Relaxed structures: Si4Ge3C

One point defect at a time was put into Si4Ge3C: Si vacancy; Ge-on-C antisite. The perfect cell has 32 atoms. Its lattice was held, and the atoms relaxed.

Si4Ge3C (P-43m), relaxed in LDA:
{"group": "P-43m", "cell": {"a": 5.195}, "sites": [["C", "1a", 0, 0, 0], ["Ge", "3c", 0, 0.5, 0.5], ["Si", "4e", 0.2218, 0.2218, 0.2218]]}

A neutral Si vacancy in Si4Ge3C (P-43m), 32-atom cell, relaxed in LDA:
{"group": "R3m", "cell": {"a": 14.693, "c": 8.997}, "sites": [["C", "3a", 0, 0, 0.2954], ["C", "9b", 0.1674, 0.3347, 0.5827], ["Ge", "9b", 0.0706, 0.1412, 0.9094], ["Ge", "9b", 0.1691, 0.0846, 0.585], ["Ge", "18c", 0.0851, 0.4151, 0.9153], ["Si", "9b", 0.0005, 0.5002, 0.0291], ["Si", "9b", 0.0934, 0.1869, 0.6544], ["Si", "9b", 0.1451, 0.0726, 0.327], ["Si", "18c", 0.1001, 0.4139, 0.6537]]}

A neutral Ge-on-C antisite in Si4Ge3C (P-43m), 32-atom cell, relaxed in LDA:
{"group": "I-43m", "cell": {"a": 10.389}, "sites": [["C", "6b", 0, 0, 0.5], ["Ge", "2a", 0, 0, 0], ["Ge", "24g", 0.0022, 0.2569, 0.7431], ["Si", "8c", 0.1329, 0.1329, 0.1329], ["Si", "24g", 0.1078, 0.1078, 0.61]]}
